Relaxed structures: Pb3Sn2S4Se

In Pb3Sn2S4Se, every Sn atom was replaced by Mg, Zn, Cd or Pt. Each began in the structure of Pb3Sn2S4Se, and the atoms and the lattice relaxed within its symmetry.

Pb3Zn2S4Se (Cm), held on the lattice of Pb3Sn2S4Se, relaxed in PBE (VASP):
{"group": "Cm", "cell": {"a": 7.332, "b": 4.232, "c": 17.482, "beta": 97.98}, "sites": [["Pb", "2a", 0.132, 0, 0.2185], ["Pb", "2a", 0.1417, 0, 0.6147], ["Pb", "2a", 0.1421, 0, 0.9971], ["S", "2a", 0.3186, 0.5, 0.2986], ["S", "2a", 0.3331, 0.5, 0.6932], ["S", "2a", 0.3367, 0.5, 0.0799], ["S", "2a", 0.4992, 0, 0.8646], ["Se", "2a", 0.4814, 0, 0.4776], ["Zn", "2a", 0.2998, 0.5, 0.4306], ["Zn", "2a", 0.3153, 0.5, 0.8252]]}
